Crystal record: Na8Se3O (Pm-3m)

This crystal was modelled from Na2O (Fm-3m) by replacing 75% of the O by Se in an ordered pattern.

PBEsol: plane-wave DFT (VASP), gave the structure
HSE06@PBE: hybrid DFT (GPAW), at the PBEsol geometry
PET-OMAD-S: machine-learned potential, relaxed for itself

Computing times, on virtual CPUs of a shared Intel Xeon server
Method | k-points | One run
PBEsol (VASP) | 5×5×5 | not given
HSE06@PBE (GPAW) | 3×3×3 | 1.7 min on 6 CPUs
PET-OMAD-S | n/a | under 1 s on 1 CPU
One run is the wall time to compute the 12-atom cell from scratch, at fixed geometry with those k-points, plus any analysis of its bands, orbitals and charges, which differs between methods.

A machine-learned potential finds that this structure, once disturbed, distorts and gains at least 17 meV per atom.

Property | Method and value
Band gap (eV) | PBEsol gives 1.59, HSE06@PBE gives 2.55
Volume per atom (Å³) | PBEsol gives 22.76, PET-OMAD-S gives 22.79
Mean static permittivity | PBEsol gives 9.9
Bulk modulus (GPa) | PBEsol gives 28, PET-OMAD-S gives 27

In PBEsol the gap is indirect; the valence edge is mainly Se p; the conduction edge is mainly Na s and Se s.

At 0 K, PBEsol finds it unstable, with imaginary vibration at the zone centre (down to 35i cm⁻¹).

The crystal is cubic (Pm-3m). Its primitive cell in JSON:
{"lattice_angstrom": [[0.0, 0.0, 6.4885], [6.4885, 0.0, 0.0], [0.0, 6.4885, 0.0]], "species": ["Se", "Se", "Se", "O", "Na", "Na", "Na", "Na", "Na", "Na", "Na", "Na"], "fractional": [[0.0, 0.0, 0.0], [0.0, 0.5, 0.5], [0.5, 0.0, 0.5], [0.5, 0.5, 0.0], [0.267, 0.267, 0.233], [0.267, 0.733, 0.767], [0.733, 0.267, 0.767], [0.733, 0.733, 0.233], [0.733, 0.733, 0.767], [0.733, 0.267, 0.233], [0.267, 0.733, 0.233], [0.267, 0.267, 0.767]]}